Tetragonal Nb2S5 from first principles

Nb2S5 was derived from Ta2O5 (C2) by replacing Ta by Nb, then replacing O by S, then relaxing it anew from a structure of space group I4/mmm.

We optimised the atoms and lattice with plane-wave PBE, keeping the symmetry. For comparison we relaxed it with the machine-learned potential MACE-MPA-0.

Computing times, on virtual CPUs of a shared Intel Xeon (Granite Rapids) server
Method | k-points | One run
PBE | 7×7×7 | 63 s on 1 CPU
HSE06 | 4×4×4 | 5.7 min on 1 CPU
MACE-MPA-0 | n/a | under 1 s on 1 CPU
One run is the wall time to compute the 7-atom cell from scratch, at fixed geometry with those k-points, plus any analysis of its bands, orbitals and charges, which differs between methods.

A machine-learned potential finds that this structure, once disturbed, distorts and gains at least 163 meV per atom. The density of states is a broadened average over interpolated bands, and can be 20% or more from the value at the Fermi level itself. The formation energy's elemental references include the S8 molecule.

The crystal is tetragonal (I4/mmm). Its primitive cell in JSON:
{"lattice_angstrom": [[-3.2499, 3.2499, 5.7414], [3.2499, -3.2499, 5.7414], [3.2499, 3.2499, -5.7414]], "species": ["S", "S", "S", "S", "S", "Nb", "Nb"], "fractional": [[0.0, 0.0, 0.0], [0.5, 0.0, 0.0], [0.0, 0.5, 0.0], [0.0, 0.0, 0.5], [0.5, 0.5, 0.5], [0.1996, 0.1996, 0.0], [0.8004, 0.8004, 0.0]]}

Property | PBE | MACE-MPA-0
Formation energy (eV/atom) | −0.528 | −0.408
Volume per atom (Å³) | 34.65 | 35.28
Bulk modulus (GPa) | 56 | 49
Density of states at E_F (states/eV per atom) | 0.45 | n/a
Shear modulus (GPa) | 18 | 12
Debye temperature from elasticity (K) | 281 | 228

It has no band gap in PBE, and the states at the Fermi level are mainly S p and Nb d. The tight-binding model GFN1-xTB disagrees on the density of states at E_F, giving 0.74 states/eV per atom.

At 0 K, PBE finds it unstable, with imaginary vibration at the zone centre (down to 48i cm⁻¹). In PBE another structure, of space group C2, lies 173 meV/atom lower.